Crystal record: NiCo2Ge (Fm-3m)

NiCo2Ge was built from FeCo2Ge (Fm-3m) by replacing Fe by Ni.

VASP relaxed the cell in PBEsol, with PBE PAW potentials (Co, Ni, Ge_d), a 500 eV cutoff, Gaussian smearing of 0.1 eV. That geometry also served for SCAN (VASP). A copy was also relaxed with the machine-learned potential MACE-MPA-0.

Computing times, on virtual CPUs of a shared server
Method | k-points | One run
PBEsol (VASP) | 11×11×11 | 83 s on 1 CPU
SCAN (VASP) | 11×11×11 | 8 min on 2 CPUs
MACE-MPA-0 | n/a | under 1 s on 1 CPU
One run is the wall time to compute the 4-atom cell from scratch, at fixed geometry with those k-points, plus any analysis of its bands, orbitals and charges, which differs between methods.

A machine-learned potential finds that this structure, once disturbed, distorts and gains at least 19 meV per atom. The density of states is a broadened average over interpolated bands, and can be 20% or more from the value at the Fermi level itself. Bulk NiCo2Ge was computed with parallel spins. At its relaxed geometry under PBEsol, one antiparallel start ends about 35 meV per magnetic atom higher, and no other order was tried.

The crystal is cubic (Fm-3m). Its primitive cell in extended XYZ format, in Å:
4
Lattice="0 2.7949 2.7949 2.7949 0 2.7949 2.7949 2.7949 0" pbc="T T T"
Ni 0 0 0
Co 1.397 1.397 1.397
Co 4.192 4.192 4.192
Ge 2.795 2.795 2.795

Property | PBEsol | MACE-MPA-0 | SCAN
Formation energy (eV/atom) | −0.146 | −0.090 | n/a
Spin moment per atom (μB) | 0.55 | n/a | 0.84
Volume per atom (Å³) | 10.92 | 11.30 | n/a
Bulk modulus (GPa) | n/a | 225 | n/a
Density of states at E_F (states/eV per atom) | 1.30 | n/a | 0.73
Highest phonon at Γ (cm⁻¹) | 270 | 214 | n/a

It has no band gap in PBEsol, and the states at the Fermi level are mainly Co d and Ni d.

At 0 K, PBEsol finds almost no stiffness against one strain, though PBEsol in the program GPAW finds no imaginary vibration at the zone centre.